Relaxed structures: BaSrCl4

Biaxial strain was applied to BaSrCl4 in the (110) plane. Positive strain is tensile. Indices refer to the conventional cell of the ordered crystal (P4/mmm). On the cubic axes of the simpler crystal in which Ba and Sr aren't told apart, (110) is of the type {100}. The atoms and the rest of the lattice relaxed, so that the only stress is the imposed one.

BaSrCl4 (P4/mmm), relaxed in PBEsol+D3 (GPAW):
{"group": "P4/mmm", "cell": {"a": 4.968, "c": 7.08}, "sites": [["Ba", "1a", 0, 0, 0], ["Cl", "4i", 0, 0.5, 0.2607], ["Sr", "1d", 0.5, 0.5, 0.5]]}

BaSrCl4 (P4/mmm), +0.8% biaxial strain in the (110) plane, relaxed in HSE06 (VASP):
{"group": "Cmmm", "cell": {"a": 7.133, "b": 7.225, "c": 7.264}, "sites": [["Ba", "2a", 0, 0, 0], ["Cl", "8m", 0.25, 0.25, 0.2599], ["Sr", "2c", 0, 0.5, 0.5]]}

BaSrCl4 (P4/mmm), +0.8% biaxial strain in the (110) plane, relaxed in PBEsol (Quantum ESPRESSO):
{"group": "Cmmm", "cell": {"a": 7.026, "b": 7.12, "c": 7.167}, "sites": [["Ba", "2a", 0, 0, 0], ["Cl", "8m", 0.25, 0.25, 0.261], ["Sr", "2c", 0, 0.5, 0.5]]}

BaSrCl4 (P4/mmm), +0.8% biaxial strain in the (110) plane, relaxed in r2SCAN (VASP):
{"group": "Cmmm", "cell": {"a": 7.118, "b": 7.211, "c": 7.255}, "sites": [["Ba", "2a", 0, 0, 0], ["Cl", "8m", 0.25, 0.25, 0.2604], ["Sr", "2c", 0, 0.5, 0.5]]}

BaSrCl4 (P4/mmm), +0.8% biaxial strain in the (110) plane, relaxed in LDA (SIESTA):
{"group": "Cmmm", "cell": {"a": 6.873, "b": 6.976, "c": 7.032}, "sites": [["Ba", "2a", 0, 0, 0], ["Cl", "8m", 0.25, 0.25, 0.2617], ["Sr", "2c", 0, 0.5, 0.5]]}

BaSrCl4 (P4/mmm), +1.6% biaxial strain in the (110) plane, relaxed in HSE06 (VASP):
{"group": "Cmmm", "cell": {"a": 7.101, "b": 7.282, "c": 7.322}, "sites": [["Ba", "2a", 0, 0, 0], ["Cl", "8m", 0.25, 0.25, 0.26], ["Sr", "2c", 0, 0.5, 0.5]]}

BaSrCl4 (P4/mmm), +1.6% biaxial strain in the (110) plane, relaxed in PBEsol (Quantum ESPRESSO):
{"group": "Cmmm", "cell": {"a": 6.99, "b": 7.177, "c": 7.224}, "sites": [["Ba", "2a", 0, 0, 0], ["Cl", "8m", 0.25, 0.25, 0.261], ["Sr", "2c", 0, 0.5, 0.5]]}

BaSrCl4 (P4/mmm), +1.6% biaxial strain in the (110) plane, relaxed in r2SCAN (VASP):
{"group": "Cmmm", "cell": {"a": 7.085, "b": 7.269, "c": 7.312}, "sites": [["Ba", "2a", 0, 0, 0], ["Cl", "8m", 0.25, 0.25, 0.2604], ["Sr", "2c", 0, 0.5, 0.5]]}

BaSrCl4 (P4/mmm), +1.6% biaxial strain in the (110) plane, relaxed in LDA (SIESTA):
{"group": "Cmmm", "cell": {"a": 6.829, "b": 7.031, "c": 7.087}, "sites": [["Ba", "2a", 0, 0, 0], ["Cl", "8m", 0.25, 0.25, 0.2617], ["Sr", "2c", 0, 0.5, 0.5]]}

BaSrCl4 (P4/mmm), +2.4% biaxial strain in the (110) plane, relaxed in HSE06 (VASP):
{"group": "Cmmm", "cell": {"a": 7.071, "b": 7.34, "c": 7.38}, "sites": [["Ba", "2a", 0, 0, 0], ["Cl", "8m", 0.25, 0.25, 0.26], ["Sr", "2c", 0, 0.5, 0.5]]}

BaSrCl4 (P4/mmm), +2.4% biaxial strain in the (110) plane, relaxed in PBEsol (Quantum ESPRESSO):
{"group": "Cmmm", "cell": {"a": 6.957, "b": 7.233, "c": 7.281}, "sites": [["Ba", "2a", 0, 0, 0], ["Cl", "8m", 0.25, 0.25, 0.261], ["Sr", "2c", 0, 0.5, 0.5]]}

BaSrCl4 (P4/mmm), +2.4% biaxial strain in the (110) plane, relaxed in r2SCAN (VASP):
{"group": "Cmmm", "cell": {"a": 7.053, "b": 7.326, "c": 7.37}, "sites": [["Ba", "2a", 0, 0, 0], ["Cl", "8m", 0.25, 0.25, 0.2605], ["Sr", "2c", 0, 0.5, 0.5]]}

BaSrCl4 (P4/mmm), +2.4% biaxial strain in the (110) plane, relaxed in PBEsol+D3 (GPAW):
{"group": "Cmmm", "cell": {"a": 6.918, "b": 7.196, "c": 7.25}, "sites": [["Ba", "2a", 0, 0, 0], ["Cl", "8m", 0.25, 0.25, 0.2609], ["Sr", "2c", 0, 0.5, 0.5]]}

BaSrCl4 (P4/mmm), +2.4% biaxial strain in the (110) plane, relaxed in LDA (SIESTA):
{"group": "Cmmm", "cell": {"a": 6.788, "b": 7.086, "c": 7.143}, "sites": [["Ba", "2a", 0, 0, 0], ["Cl", "8m", 0.25, 0.25, 0.2617], ["Sr", "2c", 0, 0.5, 0.5]]}

BaSrCl4 (P4/mmm), +2.4% biaxial strain in the (110) plane, other dimensions held, relaxed in HSE06 (VASP):
{"group": "Cmmm", "cell": {"a": 7.168, "b": 7.34, "c": 7.38}, "sites": [["Ba", "2a", 0, 0, 0], ["Cl", "8m", 0.25, 0.25, 0.2598], ["Sr", "2c", 0, 0.5, 0.5]]}

BaSrCl4 (P4/mmm), +2.4% biaxial strain in the (110) plane, other dimensions held, relaxed in PBEsol (Quantum ESPRESSO):
{"group": "Cmmm", "cell": {"a": 7.064, "b": 7.233, "c": 7.281}, "sites": [["Ba", "2a", 0, 0, 0], ["Cl", "8m", 0.25, 0.25, 0.2608], ["Sr", "2c", 0, 0.5, 0.5]]}

BaSrCl4 (P4/mmm), +2.4% biaxial strain in the (110) plane, other dimensions held, relaxed in r2SCAN (VASP):
{"group": "Cmmm", "cell": {"a": 7.154, "b": 7.326, "c": 7.37}, "sites": [["Ba", "2a", 0, 0, 0], ["Cl", "8m", 0.25, 0.25, 0.2603], ["Sr", "2c", 0, 0.5, 0.5]]}

BaSrCl4 (P4/mmm), +2.4% biaxial strain in the (110) plane, other dimensions held, relaxed in LDA (SIESTA):
{"group": "Cmmm", "cell": {"a": 6.92, "b": 7.086, "c": 7.143}, "sites": [["Ba", "2a", 0, 0, 0], ["Cl", "8m", 0.25, 0.25, 0.2615], ["Sr", "2c", 0, 0.5, 0.5]]}
